Relaxed structures: CsErS2

In CsErS2, every S atom was replaced by O, Se or Te. Each began in the structure of CsErS2, and the atoms and the lattice relaxed within its symmetry.

CsErSe2 (R-3m), held on the lattice of CsErS2, spin-polarized, relaxed in PBEsol (VASP):
{"group": "R-3m", "cell": {"a": 4.043, "c": 23.558}, "sites": [["Cs", "3a", 0, 0, 0], ["Er", "3b", 0, 0, 0.5], ["Se", "6c", 0, 0, 0.2305]]}
